Relaxed structures: Ge5SiN8

Shear strain was applied to Ge5SiN8 between [100] and [001]. The strain is the decrease of the right angle between them, in hundredths of a radian. Only the atoms relaxed in the strained cells.

Ge5SiN8 (I-4), +2.25% shear strain between [100] and [001], relaxed in PBE:
14
Lattice="-3.3796 3.3479 -3.4177 3.4558 3.4248 3.4177 3.3796 -3.3479 -3.4177" pbc="T T T"
Ge 0.898 0.823 -5.121
N 1.916 1.065 -3.592
Ge 1.735 2.574 -2.537
N 3.234 -1.016 -1.909
N 0.207 2.334 -1.51
N 3.262 2.729 -1.446
Ge 1.702 -0.807 -0.894
N 4.877 0.754 -0.179
Si 3.426 1.732 0.002
Ge 0.056 3.386 0.002
N 1.981 0.717 0.178
N 1.555 4.467 0.179
N 3.62 2.727 1.449
Ge 2.578 4.259 1.709

Ge5SiN8 (I-4), +2.25% shear strain between [100] and [001], relaxed in r2SCAN:
14
Lattice="-3.3445 3.3162 -3.3822 3.4199 3.3924 3.3822 3.3445 -3.3162 -3.3822" pbc="T T T"
Ge 0.886 0.816 -5.068
N 1.897 1.056 -3.558
Ge 1.717 2.549 -2.513
N 3.198 -1.007 -1.89
N 0.207 2.311 -1.494
N 3.227 2.705 -1.434
Ge 1.684 -0.8 -0.883
N 4.829 0.744 -0.179
Si 3.39 1.715 0.002
Ge 0.055 3.354 0.003
N 1.958 0.707 0.178
N 1.538 4.425 0.179
N 3.584 2.704 1.437
Ge 2.554 4.22 1.691

Ge5SiN8 (I-4), +4.5% shear strain between [100] and [001], relaxed in PBE:
14
Lattice="-3.3415 3.3094 -3.4177 3.4939 3.4632 3.4177 3.3415 -3.3094 -3.4177" pbc="T T T"
Ge 0.908 0.817 -5.119
N 1.924 1.078 -3.591
Ge 1.763 2.591 -2.544
N 3.225 -0.979 -1.911
N 0.239 2.333 -1.51
N 3.284 2.769 -1.443
Ge 1.692 -0.785 -0.902
N 4.888 0.81 -0.18
Si 3.434 1.771 0.005
Ge 0.111 3.385 0.005
N 1.994 0.736 0.178
N 1.599 4.496 0.182
N 3.644 2.765 1.449
Ge 2.626 4.304 1.711

Ge5SiN8 (I-4), +4.5% shear strain between [100] and [001], relaxed in r2SCAN:
14
Lattice="-3.3068 3.2781 -3.3822 3.4576 3.4305 3.3822 3.3068 -3.2781 -3.3822" pbc="T T T"
Ge 0.896 0.81 -5.066
N 1.905 1.07 -3.557
Ge 1.744 2.566 -2.52
N 3.189 -0.97 -1.892
N 0.238 2.31 -1.493
N 3.249 2.745 -1.432
Ge 1.674 -0.779 -0.889
N 4.84 0.799 -0.18
Si 3.398 1.754 0.005
Ge 0.11 3.354 0.005
N 1.97 0.726 0.178
N 1.582 4.452 0.181
N 3.608 2.742 1.437
Ge 2.601 4.264 1.694

Ge5SiN8 (I-4), +6.75% shear strain between [100] and [001], relaxed in PBE:
14
Lattice="-3.3034 3.2709 -3.4177 3.532 3.5017 3.4177 3.3034 -3.2709 -3.4177" pbc="T T T"
Ge 0.92 0.811 -5.117
N 1.933 1.092 -3.591
Ge 1.791 2.608 -2.551
N 3.216 -0.943 -1.913
N 0.272 2.331 -1.509
N 3.304 2.809 -1.44
Ge 1.682 -0.763 -0.908
N 4.898 0.865 -0.183
Si 3.442 1.81 0.007
Ge 0.167 3.384 0.008
N 2.007 0.754 0.179
N 1.642 4.525 0.185
N 3.67 2.804 1.449
Ge 2.673 4.347 1.713

Ge5SiN8 (I-4), +6.75% shear strain between [100] and [001], relaxed in r2SCAN:
14
Lattice="-3.2691 3.24 -3.3822 3.4953 3.4686 3.3822 3.2691 -3.24 -3.3822" pbc="T T T"
Ge 0.907 0.804 -5.063
N 1.914 1.084 -3.558
Ge 1.772 2.582 -2.526
N 3.179 -0.934 -1.894
N 0.27 2.309 -1.492
N 3.27 2.785 -1.429
Ge 1.664 -0.757 -0.895
N 4.85 0.854 -0.182
Si 3.407 1.792 0.007
Ge 0.165 3.353 0.008
N 1.983 0.744 0.179
N 1.625 4.481 0.185
N 3.634 2.781 1.436
Ge 2.648 4.307 1.696
